Relaxed structures: SnSiO4

A uniaxial stress strained SnSiO4 along [010]. Positive strain is tensile. Indices refer to the conventional cell of the ordered crystal (P21). The atoms and the rest of the lattice relaxed, so that the only stress is the imposed one.

SnSiO4 (P21), relaxed in PBE (VASP):
{"group": "P2_1", "cell": {"a": 5.294, "b": 4.873, "c": 7.738, "beta": 90.05}, "sites": [["O", "2a", 0.0294, 0.2932, 0.0928], ["O", "2a", 0.1308, 0.2803, 0.6459], ["O", "2a", 0.4185, 0.7554, 0.2095], ["O", "2a", 0.4772, 0.6485, 0.5556], ["Si", "2a", 0.432, 0.3293, 0.611], ["Sn", "2a", 0.0639, 0.6932, 0.1471]]}

SnSiO4 (P21), +1.5% uniaxial strain along [010], relaxed in PBE (VASP):
{"group": "P2_1", "cell": {"a": 5.289, "b": 4.929, "c": 7.73, "beta": 90.05}, "sites": [["O", "2a", 0.0287, 0.2995, 0.0922], ["O", "2a", 0.1298, 0.2825, 0.6464], ["O", "2a", 0.4192, 0.7568, 0.2087], ["O", "2a", 0.4789, 0.6408, 0.5529], ["Si", "2a", 0.4318, 0.3267, 0.6109], ["Sn", "2a", 0.0644, 0.6937, 0.1465]]}

SnSiO4 (P21), +3% uniaxial strain along [010], relaxed in PBE (VASP):
{"group": "P2_1", "cell": {"a": 5.284, "b": 5.002, "c": 7.719, "beta": 90.06}, "sites": [["O", "2a", 0.0278, 0.3074, 0.0916], ["O", "2a", 0.1287, 0.2854, 0.6471], ["O", "2a", 0.4199, 0.7589, 0.2075], ["O", "2a", 0.4811, 0.6304, 0.5488], ["Si", "2a", 0.4315, 0.3232, 0.6108], ["Sn", "2a", 0.0647, 0.6947, 0.1455]]}

SnSiO4 (P21), +4.5% uniaxial strain along [010], relaxed in PBE (VASP):
{"group": "P2_1", "cell": {"a": 5.28, "b": 5.075, "c": 7.705, "beta": 90.07}, "sites": [["O", "2a", 0.0269, 0.3154, 0.0911], ["O", "2a", 0.1278, 0.2883, 0.6479], ["O", "2a", 0.4204, 0.7613, 0.2062], ["O", "2a", 0.4836, 0.6195, 0.5442], ["Si", "2a", 0.4314, 0.3195, 0.6107], ["Sn", "2a", 0.0651, 0.696, 0.1446]]}

SnSiO4 (P21), +4.5% uniaxial strain along [010], other dimensions held, relaxed in PBE (VASP):
{"group": "P2_1", "cell": {"a": 5.296, "b": 5.075, "c": 7.742, "beta": 90.03}, "sites": [["O", "2a", 0.0262, 0.3166, 0.0902], ["O", "2a", 0.1306, 0.2879, 0.6494], ["O", "2a", 0.4174, 0.7615, 0.2076], ["O", "2a", 0.4843, 0.6182, 0.5436], ["Si", "2a", 0.4329, 0.3187, 0.6109], ["Sn", "2a", 0.0637, 0.6971, 0.1446]]}
